Crystal record: Cu2Ga2SeSTe2 (C2)

Cu2Ga2SeSTe2 was built from CuGaSTe (I212121) by replacing 50% of the S by Se in an ordered pattern.

Method
HSE06: hybrid DFT (our DFT code), gave the structure
r2SCAN: meta-GGA DFT (our DFT code), relaxed for itself
SevenNet-l3i5: machine-learned potential, relaxed for itself

Computing times, on virtual CPUs of a shared AMD EPYC server
Method | k-points | One run
HSE06 (our DFT code) | 4×4×4 | 86 s on 2 CPUs
r2SCAN (our DFT code) | 6×6×6 | 2.7 min on 1 CPU
SCAN (GPAW) | 6×6×6 | not given
HISS (our DFT code) | 3×3×3 | 94 s on 1 CPU
SevenNet-l3i5 | n/a | under 1 s on 1 CPU
One run is the wall time to compute the 8-atom cell from scratch, at fixed geometry with those k-points, plus any analysis of its bands, orbitals and charges, which differs between methods. Semilocal runs correct the energies, forces and stresses of HSE06 (our DFT code) and HISS (our DFT code) for a coarse k-mesh, and a single run's time leaves them out.

Spin-orbit coupling is left out of the properties listed below, though the crystal holds Te. The formation energy's elemental references include the S8 molecule.

Properties
Method | Band gap (eV) | Formation energy (eV/atom) | Volume per atom (Å³) | Bulk modulus (GPa)
HSE06 | 1.31 | −0.517 | 23.96 | n/a
r2SCAN | 0.61 | −0.457 | 23.62 | n/a
SevenNet-l3i5 | n/a | −0.381 | 24.38 | 57

In HSE06 the gap is direct. The hybrid HISS in our DFT code disagrees on the band gap, giving 1.82 eV. vdW-DF3-opt2 typically makes a semiconductor's gap 1.2 eV too narrow. VdW-DF3-opt2 in the program Quantum ESPRESSO disagrees on the band gap, giving 0.11 eV.

Stability
At 0 K, HSE06 finds no imaginary vibration at the zone centre.

Structure
The crystal is monoclinic (C2). Its primitive cell in POSCAR format:
Cu2Ga2SeSTe2
1.0
-2.8633 2.9176 5.6878
2.9023 -2.9176 5.7071
2.8633 2.9176 -5.6878
Se S Cu Ga Te
1 1 2 2 2
Direct
0.0096 0.25 0.2596
0.4886 0.75 0.2386
0.8451 0.0907 0.7224
0.6317 0.4093 0.2544
0.375 0.6222 0.7645
0.1423 0.8778 0.2529
0.7538 0.4864 0.7402
0.2538 0.0136 0.7674